Relaxed structures: GeSi3C4

In GeSi3C4, one C atom in 16 (site 1 of 4) was replaced by B, N or As. All runs used one cell of 32 atoms, in which the atoms and the lattice relaxed.

B substituting for C (site 1 of 4) in GeSi3C4 (P3m1), 1 in 16, relaxed in PBEsol (GPAW):
{"group": "P3m1", "cell": {"a": 6.261, "c": 10.312}, "sites": [["B", "1a", 0, 0, 0.7539], ["C", "1b", "1/3", "2/3", 0.2431], ["C", "1c", "2/3", "1/3", 0.5088], ["C", "1c", "2/3", "1/3", 0.9983], ["C", "3d", 0.0001, 0.5001, 0.7521], ["C", "3d", 0.168, 0.3359, 0.0017], ["C", "3d", 0.1682, 0.3364, 0.5057], ["C", "3d", 0.3337, 0.1669, 0.2434], ["Ge", "1b", "1/3", "2/3", 0.4339], ["Ge", "3d", 0.3339, 0.167, 0.4377], ["Si", "1a", 0, 0, 0.9425], ["Si", "1c", "2/3", "1/3", 0.1832], ["Si", "1c", "2/3", "1/3", 0.6917], ["Si", "3d", 0.0012, 0.5006, 0.9382], ["Si", "3d", 0.1672, 0.3345, 0.1844], ["Si", "3d", 0.1696, 0.3393, 0.6877]]}

N substituting for C (site 1 of 4) in GeSi3C4 (P3m1), 1 in 16, relaxed in PBEsol (GPAW):
{"group": "P3m1", "cell": {"a": 6.244, "c": 10.179}, "sites": [["C", "1b", "1/3", "2/3", 0.2421], ["C", "1c", "2/3", "1/3", 0.5076], ["C", "1c", "2/3", "1/3", 0.9983], ["C", "3d", 0.1656, 0.3311, 0.5092], ["C", "3d", 0.1662, 0.3324, 0.9961], ["C", "3d", 0.3331, 0.1666, 0.2424], ["C", "3d", 0.5009, 0.0018, 0.7523], ["Ge", "1b", "1/3", "2/3", 0.4398], ["Ge", "3d", 0.3334, 0.1667, 0.4376], ["N", "1a", 0, 0, 0.7524], ["Si", "1a", 0, 0, 0.94], ["Si", "1c", "2/3", "1/3", 0.1836], ["Si", "1c", "2/3", "1/3", 0.6911], ["Si", "3d", 0.1663, 0.3325, 0.183], ["Si", "3d", 0.1699, 0.3399, 0.6916], ["Si", "3d", 0.5005, 0.001, 0.9388]]}

As substituting for C (site 1 of 4) in GeSi3C4 (P3m1), 1 in 16, relaxed in PBEsol (GPAW):
{"group": "P3m1", "cell": {"a": 6.338, "c": 10.39}, "sites": [["As", "1a", 0, 0, 0.7463], ["C", "1b", "1/3", "2/3", 0.2405], ["C", "1c", "2/3", "1/3", 0], ["C", "1c", "2/3", "1/3", 0.5095], ["C", "3d", 0.169, 0.3379, 0.004], ["C", "3d", 0.1694, 0.3389, 0.5007], ["C", "3d", 0.3343, 0.1672, 0.2439], ["C", "3d", 0.5025, 0.005, 0.7545], ["Ge", "1b", "1/3", "2/3", 0.4291], ["Ge", "3d", 0.3341, 0.1671, 0.4385], ["Si", "1a", 0, 0, 0.9631], ["Si", "1c", "2/3", "1/3", 0.1848], ["Si", "1c", "2/3", "1/3", 0.693], ["Si", "3d", 0.0002, 0.5001, 0.9397], ["Si", "3d", 0.1675, 0.3349, 0.1866], ["Si", "3d", 0.1938, 0.3875, 0.6793]]}
